Magnetic moments of LaY3Co4Si4 (P4mm)

The starting structure is that of LaY3Mn4Si4 (P4mm), with Mn replaced by Co.

VASP relaxed the atoms and the lattice in PBE, with PBE PAW potentials (Si, Co, Y_sv, La), a 520 eV cutoff, Gaussian smearing of 0.1 eV and 7×7×2 k-points along the computed cell's own vectors. The spins are collinear and spin–orbit coupling is left out, so no moment has an orbital part. An atom's moment is the part within a sphere round it, so the atoms' moments needn't add up to the cell's. In a test, a search of spin orders like the one below ended with antiparallel spins for three in four known antiferromagnets, and with parallel ones for seven in eight ferromagnets.

Computing times, on virtual CPUs of a shared server
Method | k-points | Work | Runs | Total CPU time
PBE (VASP) | 7×7×2 | 1 cell of 12 atoms, relaxed | 11 | 6.6 h
A total includes any relaxation, mostly from another method's geometry, and further runs for band edges, spin states, other properties or references, whose cells and meshes can differ.

The PBE formation energy is against the pure elements, each relaxed by the same method, and has no fitted corrections. In a test on known compounds, such values lay typically 0.05 eV per atom from measured enthalpies, and over 0.18 in one case of ten. It doesn't show whether the crystal is stable against other compounds.

Net spin moment of the 12-atom cell: PBE gives 1.25 μB
Formation energy: PBE gives −0.736 eV/atom
Volume: PBE gives 18.16 Å³ per atom

In PBE the state given has parallel spins, and no gap or one of under 0.1 eV. Its spins started with sizes of 2.5 μB on Co. The crystal was first relaxed from a start with parallel spins, and two other patterns of signs were then tried at that geometry. The first state is the one given. The nearest other had antiparallel spins that cancel, and lay 8 meV per atom of Co above it. So small a difference leaves the true order open. The relaxation kept the symmetry of the atoms and their starting spins. Any distortions of under 0.02 Å were then averaged out.

The crystal is tetragonal (P4mm). Its 12-atom cell in fractional coordinates:
a, b, c = 4.008, 4.008, 13.569 Å; α, β, γ = 90°, 90°, 90°
Si 0.5 0.5 0.4175
Si 0.5 0.5 0.9012
Si 0 0 0.0772
Si 0 0 0.5964
Co 0.5 0 0.9912
Co 0.5 0 0.5063
Co 0 0.5 0.9912
Co 0 0.5 0.5063
Y 0.5 0.5 0.6604
Y 0 0 0.3539
Y 0 0 0.8366
La 0.5 0.5 0.1618

Spin moments in μB, in the same order of atoms:
PBE: 0.00 0.00 −0.01 0.00 0.34 0.40 0.34 0.40 −0.02 −0.02 −0.02 −0.02